Tetragonal MnCu4ZnInGa from first principles

MnCu4ZnInGa was built from MnCu4ZnGa2 (P4/mmm) by making a 2 + 2 superlattice of Ga and In (001) planes.

Method
The geometry is from PBEsol (our DFT code, 420 eV cutoff) under symmetry constraints. Single-point runs followed with the hybrid HISS (our DFT code).

Computing times, on virtual CPUs of a shared AMD EPYC server
Method | k-points | One run
PBEsol (our DFT code) | 9×9×3 | 3.6 min on 1 CPU
r2SCAN (VASP) | 9×9×3 | not given
HISS (our DFT code) | 9×9×3 | 2 min on 16 CPUs
PBEsol+DMFT (w2dynamics) | 8×8×4 | not given
One run is the wall time to compute the 16-atom cell from scratch, at fixed geometry with those k-points, plus any analysis of its bands, orbitals and charges, which differs between methods. DMFT's k-points and times are for primitive cells, which can have fewer atoms, and one run covers its bands and all the iterations of its loop.

The formation energy's elemental references include antiferromagnetic fcc Mn. HISS tends to make a metal's bands too wide and its moments too large, so a GGA is often nearer to measurement. HISS is a doubly range-separated hybrid on PBE, with exact exchange only at middle range. The density of states is a broadened average over interpolated bands, and can be 20% or more from the value at the Fermi level itself. Bulk MnCu4ZnInGa (2 + 2 superlattice) was computed with parallel spins. At its relaxed geometry under PBEsol, one antiparallel start ends about 65 meV per magnetic atom higher, and no other order was tried. The k-mesh alone can make changes of about 3% in the density of states, so its trend here is hardly resolved.

Structure
The crystal is tetragonal (P4mm). Its primitive cell in extended XYZ format, in Å:
16
Lattice="4.0193 0 0 0 4.0193 0 0 0 13.2512" pbc="T T T"
Mn 0 0 13.149
Mn 0 0 6.727
Cu 0 2.01 1.464
Cu 0 2.01 8.504
Cu 0 2.01 4.96
Cu 0 2.01 11.571
Cu 2.01 0 1.464
Cu 2.01 0 8.504
Cu 2.01 0 4.96
Cu 2.01 0 11.571
Zn 2.01 2.01 3.219
Zn 2.01 2.01 10.037
In 0 0 3.215
In 2.01 2.01 6.721
Ga 0 0 10.035
Ga 2.01 2.01 13.159

Properties
Formation energy (eV/atom): PBEsol gives 0.006
Spin moment per atom (μB): PBEsol gives 0.42, HISS gives 0.54
Volume per atom (Å³): PBEsol gives 13.38
Density of states within 0.4 eV of E_F (states/eV per atom): PBEsol gives 0.36, HISS gives 0.20

It has no band gap in PBEsol. It has none in HISS either. The hybrid HSE06 in our DFT code has no result, as it relaxes the crystal to another structure. Dynamical mean-field theory (PBEsol+DMFT in w2dynamics; U = 6 eV and J = 0.76 eV on Mn d) describes the paramagnet at 600 K. Such results depend on U and J. The paramagnet is a bad metal, in which d electrons of Mn scatter too strongly to form quasiparticles, so it has no mass enhancement. It has unscreened d moments of up to 3.4 μB.

Stability
At 0 K, the machine-learned potential MACE-MPA-0 finds a vibration that is very soft or unstable.